Crystal record: Ru3Zn (I4/mmm)

This crystal was built from Ir3Zn (I4/mmm) by replacing Ir by Ru.

How was it computed?
Structure relaxed by r2SCAN in a DFT program. Relaxed separately: the hybrid HSE06.

Computing times, on virtual CPUs of a shared Intel Xeon server
Method | k-points | One run
r2SCAN | 14×14×14 | 2.1 min on 1 CPU
r2SCAN+SOC | 14×14×14 | 2.5 min on 6 CPUs
HSE06 | 11×11×11 | 52 s on 8 CPUs
HISS+SOC | 11×11×11 | 4.8 min on 16 CPUs
One run is the wall time to compute the 4-atom cell from scratch, at fixed geometry with those k-points, plus any analysis of its bands, orbitals and charges, which differs between methods.

The plasma energy is the unscreened one, from the bands' slopes on the Fermi surface, which was sampled on a fine grid of its own, and not on the k-mesh. It is not the plasmon's energy, which is shifted by transitions between bands. Among metals that have been measured, Drude fits to optical data mostly come within 10% of such values for simple and noble metals. They are up to about 40% lower for transition metals and their compounds, and lower still for strongly correlated ones. The mean over directions is a root mean square, and can be far from the value in any one direction: here the values in the basal plane and along c differ by a factor of up to 1.9. The product ρλ of resistivity and mean free path follows from the Fermi surface alone, which was sampled on a fine grid of its own, and not on the k-mesh. It assumes one mean free path λ for all electrons, and gives neither ρ nor λ by itself. The smaller it is, the less resistivity a thin film's or wire's surfaces add. As a guide to real films it is rough: among metals that have been measured, fits to resistivity against thickness match it for some, and are larger for most, at times tenfold. The mean over directions is a harmonic one, and can be far from the value in any one direction: here the values in the basal plane and along c differ by a factor of up to 3.3. HSE06 tends to make a metal's bands too wide and its moments too large, so a GGA is often nearer to measurement.

Where are the atoms?
Tetragonal, I4/mmm (No. 139), with a = 3.680 Å, c = 7.968 Å
Zn 2b (0, 0, 1/2)
Ru 2a (0, 0, 0), 4d (0, 1/2, 1/4)

What does the calculation predict?
Property | r2SCAN | HSE06
Formation energy (eV/atom) | 0.151 | 0.190
Volume per atom (Å³) | 13.49 | 13.33
Drude plasma energy (mean over directions), in eV | 6.11 | n/a
Resistivity times mean free path, ρλ (mean over directions), in 10⁻¹⁶ Ω m² | 6.38 | n/a

It has no band gap in r2SCAN, and the states at the Fermi level are mainly Ru d. It has none in HSE06 or HISS+SOC either.

What is known of its stability?
At 0 K, PBEsol in a DFT program finds no imaginary vibration at the zone centre, though the machine-learned potential PET-OMat-S finds it unstable, with imaginary vibration in a supercell of 32 atoms (down to 60i cm⁻¹). In r2SCAN it is unstable against its elements.